Relaxed structures: Cu2In5

Hydrostatic pressure was applied to Cu2In5. The atoms and the lattice relaxed at each pressure.

Cu2In5 (I4/mmm), at 2 GPa, relaxed in PBE (VASP):
{"group": "I4/mmm", "cell": {"a": 3.258, "c": 27.924}, "sites": [["Cu", "4e", 0, 0, 0.4413], ["In", "2a", 0, 0, 0], ["In", "4e", 0, 0, 0.1187], ["In", "4e", 0, 0, 0.2943]]}

Cu2In5 (I4/mmm), at 4 GPa, relaxed in PBE (VASP):
{"group": "I4/mmm", "cell": {"a": 3.212, "c": 27.791}, "sites": [["Cu", "4e", 0, 0, 0.4406], ["In", "2a", 0, 0, 0], ["In", "4e", 0, 0, 0.1195], ["In", "4e", 0, 0, 0.2941]]}

Cu2In5 (I4/mmm), at 6 GPa, relaxed in PBE (VASP):
{"group": "I4/mmm", "cell": {"a": 3.117, "c": 28.644}, "sites": [["Cu", "4e", 0, 0, 0.44], ["In", "2a", 0, 0, 0], ["In", "4e", 0, 0, 0.1203], ["In", "4e", 0, 0, 0.2932]]}

Cu2In5 (I4/mmm), at 8 GPa, relaxed in PBE (VASP):
{"group": "I4/mmm", "cell": {"a": 3.093, "c": 28.4}, "sites": [["Cu", "4e", 0, 0, 0.4396], ["In", "2a", 0, 0, 0], ["In", "4e", 0, 0, 0.1209], ["In", "4e", 0, 0, 0.293]]}
